Relaxed structures: NiO2

Sheets with different numbers of (0001) layers were taken from layered NiO2, stacked as in the bulk. Each sheet stands free in vacuum, and its atoms and in-plane lattice relaxed.

A sheet of NiO2 (P-3m1), 3 layers, relaxed in PBE+D3(BJ) (VASP):
9
Lattice="2.8157 0 0 -1.4079 2.4385 0 0 0 23.7384" pbc="T T F"
O 1.408 0.813 6.469
Ni 0 0 7.417
O 0 1.626 8.361
O 1.408 0.813 10.924
Ni 0 0 11.869
O 0 1.626 12.814
O 1.408 0.813 15.378
Ni 0 0 16.322
O 0 1.626 17.27
